AgIn5 (P4/mmm)

This crystal was built from AgAl5 (P4/mmm) by replacing Al by In.

How was it computed?
The DFT code relaxed the cell in r2SCAN, with the DFT code's soft PAW datasets, plane waves to 500 eV, Gaussian smearing of 0.1 eV. A copy was also relaxed with the hybrid HSE06.

Computing times, on virtual CPUs of a shared AMD EPYC server
Method | k-points | One run
r2SCAN | 13×13×3 | 52 s on 1 CPU
r2SCAN+SOC | 13×13×3 | 52 s on 2 CPUs
HSE06 | 11×11×3 | 35 s on 8 CPUs
One run is the wall time to compute the 6-atom cell from scratch, at fixed geometry with those k-points, plus any analysis of its bands, orbitals and charges, which differs between methods.

The plasma energy is the unscreened one, from the bands' slopes on the Fermi surface, which was sampled on a fine grid of its own, and not on the k-mesh. It is not the plasmon's energy, which is shifted by transitions between bands. Among metals that have been measured, Drude fits to optical data mostly come within 10% of such values for simple and noble metals. They are up to about 40% lower for transition metals and their compounds, and lower still for strongly correlated ones. The mean over directions is a root mean square. The product ρλ of resistivity and mean free path follows from the Fermi surface alone, which was sampled on a fine grid of its own, and not on the k-mesh. It assumes one mean free path λ for all electrons, and gives neither ρ nor λ by itself. The smaller it is, the less resistivity a thin film's or wire's surfaces add. As a guide to real films it is rough: among metals that have been measured, fits to resistivity against thickness match it for some, and are larger for most, at times tenfold. The mean over directions is a harmonic one. HSE06 tends to make a metal's bands too wide and its moments too large, so a GGA is often nearer to measurement.

Where are the atoms?
The crystal is tetragonal (P4/mmm). Its primitive cell in extended XYZ format, in Å:
6
Lattice="3.268 0 0 0 3.268 0 0 0 13.6624" pbc="T T T"
In 1.634 1.634 6.831
In 0 0 4.387
In 0 0 9.275
In 1.634 1.634 1.937
In 1.634 1.634 11.726
Ag 0 0 0

What is known of its stability?
At 0 K, the machine-learned potential MACE-MPA-0 finds no imaginary vibration in a supercell of 24 atoms.

What does the calculation predict?
Method | Formation energy (eV/atom) | Volume per atom (Å³) | Drude plasma energy (mean over directions), in eV | Resistivity times mean free path, ρλ (mean over directions), in 10⁻¹⁶ Ω m²
r2SCAN | 0.008 | 24.32 | 9.39 | 7.99
HSE06 | 0.001 | 24.79 | n/a | n/a

It has no band gap in r2SCAN, and the states at the Fermi level are mainly In p and In s. It has none in HSE06 either.